Tetragonal LaNiGeN from first principles

The starting structure is a calculated one, made by putting other elements into a structure from the Materials Project or the Crystallography Open Database and relaxing it with the learned potential PET-OMat.

r2SCAN: meta-GGA DFT (our DFT code), gave the structure
HSE06: hybrid DFT (our DFT code), at the r2SCAN geometry
PBEsol: plane-wave DFT (our DFT code), relaxed for itself
MACE-MPA-0: machine-learned potential, relaxed for itself

Computing times, on virtual CPUs of a shared Intel Xeon server
Method | k-points | One run
r2SCAN (our DFT code) | 10×10×4 | 99 s on 1 CPU
r2SCAN (VASP) | 10×10×4 | not given
PBEsol (our DFT code) | 10×10×4 | 72 s on 1 CPU
r2SCAN+rVV10 (our DFT code) | 10×10×4 | 60 s on 1 CPU
HSE06 (our DFT code) | 10×10×4 | 82 s on 8 CPUs
MACE-MPA-0 | n/a | under 1 s on 1 CPU
PBEsol+DMFT (w2dynamics) | 10×10×4 | not given
One run is the wall time to compute the 8-atom cell from scratch, at fixed geometry with those k-points, plus any analysis of its bands, orbitals and charges, which differs between methods. DMFT's k-points and times are for primitive cells, which can have fewer atoms, and one run covers its bands and all the iterations of its loop.

The properties listed below are for a state with no moment on Ni. HSE06 tends to make a metal's bands too wide and its moments too large, so a GGA is often nearer to measurement. The density of states is a broadened average over interpolated bands, and can be 20% or more from the value at the Fermi level itself.

Property | Method and value
Formation energy (eV/atom) | r2SCAN gives −0.974, PBEsol gives −0.945, MACE-MPA-0 gives −0.899
Volume per atom (Å³) | r2SCAN gives 16.02, PBEsol gives 15.65, MACE-MPA-0 gives 16.28
Bulk modulus (GPa) | PBEsol gives 139, MACE-MPA-0 gives 94
Density of states at E_F (states/eV per atom) | r2SCAN gives 0.48, HSE06 gives 0.37, PBEsol gives 0.51
Shear modulus (GPa) | PBEsol gives 63, MACE-MPA-0 gives 43
Debye temperature from elasticity (K) | PBEsol gives 383, MACE-MPA-0 gives 321
Highest phonon at Γ (cm⁻¹) | PBEsol gives 605, MACE-MPA-0 gives 468

It has no band gap in r2SCAN. It has none in HSE06 either. Dynamical mean-field theory (PBEsol+DMFT in w2dynamics; U = 8.9 eV and J = 0.93 eV on Ni d; a static U of 6 eV on N p; no 4f states) describes the paramagnet at 600 K. Such results depend on U and J, and some true Mott insulators stay metals. The paramagnet is a Fermi liquid. It has a mass enhancement of 1.2 and no large unscreened d moment.

At 0 K, PBEsol finds no imaginary vibration at the zone centre.

The crystal is tetragonal (P4/nmm). Its primitive cell in fractional coordinates:
a, b, c = 3.852, 3.852, 8.638 Å; α, β, γ = 90°, 90°, 90°
N 0.5 0 0.6267
N 0 0.5 0.3733
Ni 0 0 0
Ni 0.5 0.5 0
Ge 0.5 0 0.8493
Ge 0 0.5 0.1507
La 0.5 0 0.346
La 0 0.5 0.654